Relaxed structures: KAuCl4

Films of KAuCl4 with (001) faces were cut to different thicknesses. Each has the bulk's composition, and bare surfaces. The in-plane lattice was held at the bulk's, and all atoms relaxed.

KAuCl4 (P21/c), relaxed in r2SCAN:
{"group": "P2_1/c", "cell": {"a": 8.764, "b": 6.411, "c": 12.263, "beta": 96.34}, "sites": [["Au", "2a", 0, 0, 0], ["Au", "2b", 0.5, 0, 0], ["Cl", "4e", 0.0066, 0.6512, 0.6706], ["Cl", "4e", 0.1726, 0.2488, 0.5687], ["Cl", "4e", 0.3722, 0.7058, 0.0477], ["Cl", "4e", 0.4058, 0.551, 0.3189], ["K", "4e", 0.2897, 0.0538, 0.3173]]}

KAuCl4 (P21/c), relaxed in HSE06:
{"group": "P2_1/c", "cell": {"a": 9.059, "b": 6.577, "c": 12.478, "beta": 97.31}, "sites": [["Au", "2a", 0, 0, 0], ["Au", "2b", 0.5, 0, 0], ["Cl", "4e", 0.0056, 0.643, 0.6677], ["Cl", "4e", 0.1691, 0.2414, 0.0676], ["Cl", "4e", 0.3833, 0.7085, 0.0439], ["Cl", "4e", 0.4113, 0.5488, 0.3215], ["K", "4e", 0.2872, 0.0563, 0.3142]]}

The (001) surface of KAuCl4 (P21/c), 6.0 Å film, relaxed in r2SCAN:
12
Lattice="8.7636 0 0 0 6.4131 0 0 0 17.4188" pbc="T T F"
Cl 1.856 2.745 6.72
Cl 5.129 1.259 6.869
K 4.226 4.655 7.245
Cl 1.288 6.14 7.636
Cl 7.236 3.525 7.715
Au 2.08 1.603 8.709
Au 6.462 1.603 8.709
Cl 5.688 6.094 9.704
Cl 2.872 3.48 9.783
K 8.698 4.965 10.174
Cl 7.795 1.947 10.55
Cl 2.304 0.461 10.699

The (001) surface of KAuCl4 (P21/c), 6.0 Å film, relaxed in PBEsol:
12
Lattice="8.7969 0 0 0 6.346 0 0 0 17.4188" pbc="T T F"
Cl 1.846 2.755 6.752
Cl 5.082 1.262 6.937
K 4.229 4.601 7.337
Cl 1.358 6.067 7.597
Cl 7.232 3.487 7.683
Au 2.088 1.587 8.709
Au 6.487 1.587 8.709
Cl 5.741 6.032 9.736
Cl 2.818 3.452 9.821
K 8.745 4.918 10.082
Cl 7.892 1.911 10.482
Cl 2.331 0.418 10.667

The (001) surface of KAuCl4 (P21/c), 6.0 Å film, relaxed in HSE06:
12
Lattice="9.0596 0 0 0 6.5775 0 0 0 17.4188" pbc="T T F"
Cl 1.943 2.879 6.79
Cl 5.319 1.206 6.925
K 4.315 4.815 7.424
Cl 1.424 6.387 7.547
Cl 7.325 3.575 7.667
Au 2.151 1.644 8.709
Au 6.68 1.644 8.709
Cl 6.035 6.291 9.752
Cl 2.877 3.479 9.872
K 9.046 5.051 9.994
Cl 8.042 2.082 10.494
Cl 2.358 0.41 10.629

The (001) surface of KAuCl4 (P21/c), 12.0 Å film, relaxed in r2SCAN:
24
Lattice="8.7636 0 0 0 6.4131 0 0 0 23.443" pbc="T T F"
Cl 5.488 1.218 6.485
Cl 1.982 2.512 6.626
K 4.383 4.523 6.872
Cl 7.324 3.541 7.845
Cl 0.64 6.277 7.947
Au 6.306 1.627 8.6
Au 1.972 1.562 8.724
Cl 5.244 6.161 9.405
Cl 3.331 3.243 9.542
Cl 7.094 2.035 10.728
Cl 1.927 0.598 10.811
K 8.07 5.182 10.835
K 4.218 1.975 12.609
Cl 1.597 3.804 12.632
Cl 5.193 5.241 12.715
Cl 0.193 0.037 13.901
Cl 7.044 2.954 14.038
Au 1.552 4.769 14.72
Au 5.981 4.833 14.843
Cl 2.884 3.071 15.496
Cl 4.964 0.334 15.598
K 7.905 1.317 16.571
Cl 1.542 5.719 16.817
Cl 6.8 4.425 16.958

The (001) surface of KAuCl4 (P21/c), 12.0 Å film, relaxed in PBEsol:
24
Lattice="8.7969 0 0 0 6.346 0 0 0 23.443" pbc="T T F"
Cl 5.498 1.206 6.525
Cl 2.043 2.406 6.668
K 4.254 4.572 6.982
Cl 7.274 3.568 7.819
Cl 0.879 6.035 7.959
Au 6.311 1.658 8.617
Au 2.057 1.473 8.759
Cl 5.303 6.127 9.463
Cl 3.293 3.22 9.598
Cl 7.119 2.095 10.718
Cl 1.987 0.542 10.848
K 8.127 5.174 10.801
K 4.207 2.001 12.642
Cl 1.55 3.715 12.596
Cl 5.215 5.268 12.725
Cl 0.244 0.047 13.845
Cl 7.032 2.954 13.98
Au 1.481 4.646 14.684
Au 6.023 4.832 14.826
Cl 2.659 2.862 15.484
Cl 5.06 0.395 15.624
K 8.08 1.399 16.461
Cl 1.494 5.579 16.775
Cl 6.837 4.379 16.918

The (001) surface of KAuCl4 (P21/c), 18.1 Å film, relaxed in r2SCAN:
36
Lattice="8.7636 0 0 0 6.4131 0 0 0 29.4672" pbc="T T F"
Cl 5.504 1.305 6.451
Cl 1.992 2.575 6.598
K 4.406 4.575 6.841
Cl 7.35 3.609 7.835
Cl 0.642 6.341 7.91
Au 6.321 1.693 8.571
Au 1.968 1.627 8.695
Cl 5.239 6.231 9.356
Cl 3.318 3.313 9.519
Cl 7.111 2.072 10.704
Cl 1.913 0.658 10.782
K 8.096 5.217 10.799
K 4.241 1.977 12.506
Cl 5.254 5.17 12.53
Cl 1.595 3.858 12.645
Cl 0.002 0.003 13.925
Cl 6.995 2.919 14.132
Au 1.444 4.81 14.734
Au 5.825 4.81 14.734
Cl 4.656 0.287 15.336
Cl 2.885 3.203 15.542
Cl 1.292 5.762 16.822
Cl 6.397 4.45 16.937
K 7.41 1.23 16.961
Cl 0.974 2.548 18.685
K 3.555 4.403 18.668
Cl 4.539 1.134 18.763
Cl 8.333 6.307 19.949
Cl 6.412 3.389 20.111
Au 0.919 1.58 20.773
Au 5.33 1.514 20.896
Cl 2.245 3.279 21.557
Cl 4.301 6.011 21.633
K 7.245 5.044 22.626
Cl 0.895 0.631 22.87
Cl 6.146 1.901 23.016

The (001) surface of KAuCl4 (P21/c), 18.1 Å film, relaxed in PBEsol:
36
Lattice="8.7969 0 0 0 6.346 0 0 0 29.4672" pbc="T T F"
Cl 5.511 1.273 6.531
Cl 2.01 2.563 6.668
K 4.446 4.498 6.928
Cl 7.356 3.564 7.891
Cl 0.592 6.319 7.984
Au 6.323 1.667 8.638
Au 1.96 1.627 8.757
Cl 5.245 6.152 9.429
Cl 3.336 3.274 9.574
Cl 1.889 0.671 10.834
Cl 7.097 2.063 10.76
K 8.123 5.176 10.844
K 4.249 1.968 12.524
Cl 5.309 5.151 12.539
Cl 1.655 3.886 12.63
Cl 8.78 6.341 13.959
Cl 7.015 2.884 14.119
Au 1.449 4.76 14.734
Au 5.848 4.76 14.734
Cl 4.681 0.289 15.348
Cl 2.915 3.178 15.508
Cl 1.244 5.633 16.837
K 7.446 1.205 16.943
Cl 6.386 4.368 16.928
Cl 1.009 2.502 18.633
K 3.572 4.343 18.624
Cl 4.598 1.11 18.708
Cl 8.359 6.245 19.893
Cl 6.45 3.367 20.038
Au 0.938 1.546 20.711
Au 5.372 1.506 20.829
Cl 2.306 3.2 21.483
Cl 4.339 5.955 21.576
K 7.249 5.021 22.54
Cl 0.888 0.61 22.799
Cl 6.184 1.9 22.936
